Relaxed structures: SrAg2GaSi

Films of SrAg2GaSi with (100) faces were cut to different thicknesses. Each has the bulk's composition, and bare surfaces. Indices refer to the conventional cell of the ordered crystal (I4mm). The in-plane lattice was held at the bulk's, and all atoms relaxed.

SrAg2GaSi (I4mm), relaxed in PBEsol (our DFT code):
{"group": "I4mm", "cell": {"a": 4.441, "c": 10.311}, "sites": [["Ag", "4b", 0, 0.5, 0.2565], ["Ga", "2a", 0, 0, 0.6154], ["Si", "2a", 0, 0, 0.3793], ["Sr", "2a", 0, 0, 0.001]]}

SrAg2GaSi (I4mm), relaxed in SOGGA (VASP):
{"group": "I4mm", "cell": {"a": 4.415, "c": 10.304}, "sites": [["Ag", "4b", 0, 0.5, 0.2565], ["Ga", "2a", 0, 0, 0.6153], ["Si", "2a", 0, 0, 0.3796], ["Sr", "2a", 0, 0, 0.001]]}

The (100) surface of SrAg2GaSi (I4mm), 4.4 Å film, relaxed in PBEsol (our DFT code):
10
Lattice="4.441 0 0 0 10.3111 0 0 0 15.2205" pbc="T T F"
Ga 2.22 9.274 6.133
Ag 0 7.9 6.329
Sr 2.22 4.847 6.57
Si 2.22 1.309 6.816
Ag 0 2.357 7.027
Ag 2.22 7.512 8.194
Si 0 6.464 8.404
Sr 0 10.003 8.651
Ag 2.22 2.745 8.892
Ga 0 4.118 9.088

The (100) surface of SrAg2GaSi (I4mm), 4.4 Å film, relaxed in SOGGA (VASP):
10
Lattice="4.4153 0 0 0 10.3036 0 0 0 15.2205" pbc="T T F"
Ga 2.208 9.275 6.139
Ag 0 7.897 6.335
Sr 2.208 4.838 6.559
Si 2.208 1.305 6.823
Ag 0 2.353 7.053
Ag 2.208 7.505 8.167
Si 0 6.457 8.398
Sr 0 9.99 8.661
Ag 2.208 2.746 8.885
Ga 0 4.123 9.081

The (100) surface of SrAg2GaSi (I4mm), 6.7 Å film, relaxed in PBEsol (our DFT code):
15
Lattice="4.441 0 0 0 10.3111 0 0 0 17.441" pbc="T T F"
Si 2.22 1.398 6.321
Ag 0 2.411 6.5
Ga 2.22 9.244 6.462
Sr 2.22 5.024 6.583
Ag 0 7.842 6.794
Sr 0 0.054 8.721
Ag 2.22 2.402 8.721
Ga 0 3.801 8.721
Si 0 6.21 8.721
Ag 2.22 7.6 8.721
Ag 0 7.842 10.647
Ag 0 2.411 10.941
Sr 2.22 5.024 10.858
Ga 2.22 9.244 10.979
Si 2.22 1.398 11.12

The (100) surface of SrAg2GaSi (I4mm), 6.7 Å film, relaxed in SOGGA (VASP):
15
Lattice="4.4153 0 0 0 10.3036 0 0 0 17.441" pbc="T T F"
Si 2.208 1.389 6.337
Ag 0 2.409 6.522
Ga 2.208 9.237 6.479
Sr 2.208 5.023 6.585
Ag 0 7.836 6.809
Sr 0 0.054 8.721
Ag 2.208 2.405 8.721
Ga 0 3.806 8.721
Si 0 6.206 8.721
Ag 2.208 7.595 8.721
Ag 0 7.836 10.632
Ag 0 2.409 10.919
Sr 2.208 5.023 10.856
Ga 2.208 9.237 10.962
Si 2.208 1.389 11.104

The (100) surface of SrAg2GaSi (I4mm), 6.7 Å film, relaxed in r2SCAN (our DFT code):
15
Lattice="4.4924 0 0 0 10.3885 0 0 0 17.441" pbc="T T F"
Si 2.246 1.406 6.277
Ga 2.246 9.345 6.44
Ag 0 2.41 6.472
Sr 2.246 5.043 6.574
Ag 0 7.92 6.794
Sr 0 0.073 8.721
Ag 2.246 2.412 8.721
Ga 0 3.814 8.721
Si 0 6.227 8.721
Ag 2.246 7.67 8.721
Ag 0 7.92 10.647
Sr 2.246 5.043 10.867
Ag 0 2.41 10.969
Ga 2.246 9.345 11.001
Si 2.246 1.406 11.164

The (100) surface of SrAg2GaSi (I4mm), 8.9 Å film, relaxed in PBEsol (our DFT code):
20
Lattice="4.441 0 0 0 10.3111 0 0 0 19.6615" pbc="T T F"
Ag 0 2.384 6.422
Ga 2.22 9.44 6.473
Sr 2.22 4.822 6.595
Si 2.22 1.546 6.727
Ag 0 8.013 6.688
Si 0 6.168 8.394
Ag 2.22 7.566 8.499
Sr 0 0.094 8.805
Ga 0 3.751 8.807
Ag 2.22 2.434 9.166
Ag 0 7.59 10.496
Sr 2.22 5.25 10.857
Ga 2.22 8.907 10.854
Ag 0 2.41 11.162
Si 2.22 1.013 11.267
Si 0 6.701 12.934
Ag 2.22 2.857 12.973
Sr 0 9.977 13.067
Ga 0 4.285 13.189
Ag 2.22 7.54 13.239

The (100) surface of SrAg2GaSi (I4mm), 8.9 Å film, relaxed in SOGGA (VASP):
20
Lattice="4.4153 0 0 0 10.3036 0 0 0 19.6615" pbc="T T F"
Ag 0 2.38 6.435
Ga 2.208 9.441 6.514
Sr 2.208 4.82 6.598
Ag 0 8.003 6.713
Si 2.208 1.547 6.763
Si 0 6.155 8.398
Ag 2.208 7.564 8.505
Sr 0 0.096 8.818
Ga 0 3.744 8.806
Ag 2.208 2.434 9.183
Ag 0 7.586 10.479
Sr 2.208 5.248 10.843
Ga 2.208 8.896 10.855
Ag 0 2.412 11.157
Si 2.208 1.003 11.263
Ag 2.208 2.851 12.949
Si 0 6.699 12.899
Ga 0 4.289 13.148
Sr 0 9.972 13.063
Ag 2.208 7.532 13.227

The (100) surface of SrAg2GaSi (I4mm), 8.9 Å film, relaxed in r2SCAN (our DFT code):
20
Lattice="4.4924 0 0 0 10.3885 0 0 0 19.6615" pbc="T T F"
Ag 0 2.368 6.392
Ga 2.246 9.541 6.434
Sr 2.246 4.832 6.573
Si 2.246 1.551 6.681
Ag 0 8.09 6.669
Si 0 6.194 8.372
Ag 2.246 7.625 8.471
Sr 0 0.114 8.806
Ga 0 3.791 8.818
Ag 2.246 2.458 9.168
Ag 0 7.653 10.493
Ga 2.246 8.986 10.843
Sr 2.246 5.308 10.856
Ag 0 2.431 11.19
Si 2.246 1 11.289
Ag 2.246 2.896 12.993
Si 0 6.746 12.98
Sr 0 10.026 13.089
Ga 0 4.347 13.227
Ag 2.246 7.562 13.269
